GdAlO3 (P3m1)

This crystal was built from GdScO3 (P3m1; itself made from Gd2O3 by substitution) by replacing Sc by Al.

How was it computed?
We optimised the atoms and lattice with plane-wave LDA in VASP, keeping the symmetry. For comparison we relaxed it with the machine-learned potential SevenNet-0.

Computing times, on virtual CPUs of a shared server
Method | k-points | One run
LDA (VASP) | 9×9×5 | 2.5 min on 1 CPU
SevenNet-0 | n/a | under 1 s on 1 CPU
One run is the wall time to compute the 5-atom cell from scratch, at fixed geometry with those k-points, plus any analysis of its bands, orbitals and charges, which differs between methods.

LDA: Without U the 4f levels lie too near the Fermi level. The spins were started parallel, and another order may lie lower.

Where are the atoms?
The crystal is trigonal (P3m1). Its primitive cell in POSCAR format:
GdAlO3
1.0
3.3456 0 0
-1.6728 2.8974 0
0 0 6.0175
O Al Gd
3 1 1
Direct
0.3333 0.6667 0.0143
0 0 0.394
0.6667 0.3333 0.7125
0 0 0.6891
0.6667 0.3333 0.1901

Gd has 6 O at 2.20 to 2.29 Å; Al has 4 O at 1.78 to 1.94 Å.

What is known of its stability?
At 0 K, SevenNet-0 finds it unstable, with imaginary vibration in a supercell of 20 atoms (down to 44i cm⁻¹).

What does the calculation predict?
Property | LDA | SevenNet-0
Band gap (eV) | 2.45 | n/a
Formation energy (eV/atom) | −3.325 | −2.953
Spin moment per atom (μB) | 1.40 | n/a
Volume per atom (Å³) | 11.67 | 12.77
Bulk modulus (GPa) | n/a | 47
Harmonic-mean electron mass (m_e) | 0.355 | n/a
Harmonic-mean hole mass (m_e) | 1.62 | n/a

In LDA the valence edge is mainly O p and Gd f; the conduction edge is mainly Al s and O s. The force field rigid-ion Morse disagrees on the bulk modulus, giving 112 GPa.